Computed properties of Hf3SSe2Te3 (R3)

The starting structure is that of HfSeTe (P3m1), with 1/3 of the Se replaced by S in one ordered arrangement.

How was it computed?
We optimised the atoms and lattice with plane-wave r2SCAN+D3(BJ) in VASP, keeping the symmetry. We then ran the hybrid HSE06+D3(BJ) (VASP) on the result. For comparison we relaxed it with rev-vdW-DF2 (VASP).

Computing times, on virtual CPUs of a shared Intel Xeon server
Method | k-points | One run
r2SCAN+D3(BJ) (VASP) | 6×6×6 | not given
r2SCAN+D3(BJ) (GPAW) | 6×6×6 | 4.1 min on 8 CPUs
rev-vdW-DF2 (VASP) | 6×6×6 | not given
r2SCAN+rVV10 (VASP) | 6×6×6 | not given
HSE06+D3(BJ) (VASP) | 6×6×6 | not given
One run is the wall time to compute the 9-atom cell from scratch, at fixed geometry with those k-points, plus any analysis of its bands, orbitals and charges, which differs between methods. HSE06+D3(BJ) (VASP) takes its exact exchange from every second k-point along each axis.

Spin-orbit coupling is left out of the properties listed below, though the crystal holds Te. The formation energy's elemental references include the S8 molecule. The density of states is a broadened average over interpolated bands, and can be 20% or more from the value at the Fermi level itself.

Where are the atoms?
The crystal is trigonal (R3). Its primitive cell in JSON:
{"lattice_angstrom": [[3.3202, 1.9169, 6.4707], [-3.3202, 1.9169, 6.4707], [0.0, -3.8338, 6.4707]], "species": ["S", "Se", "Se", "Te", "Te", "Te", "Hf", "Hf", "Hf"], "fractional": [[0.2595, 0.2595, 0.2595], [0.9174, 0.9174, 0.9174], [0.584, 0.584, 0.584], [0.0848, 0.42, 0.7569], [0.7569, 0.0848, 0.42], [0.42, 0.7569, 0.0848], [0.9972, 0.6542, 0.326], [0.6542, 0.326, 0.9972], [0.326, 0.9972, 0.6542]]}

What does the calculation predict?
Method | Band gap (eV) | Formation energy (eV/atom) | Volume per atom (Å³) | Density of states at E_F (states/eV per atom)
r2SCAN+D3(BJ) | 0.06 | −1.318 | 27.46 | n/a
HSE06+D3(BJ) | 0.30 | n/a | n/a | n/a
rev-vdW-DF2 | 0.00 | −1.139 | 26.96 | 0.22

BEEF-vdW in the program VASP disagrees on the volume per atom, giving 29.73 Å³.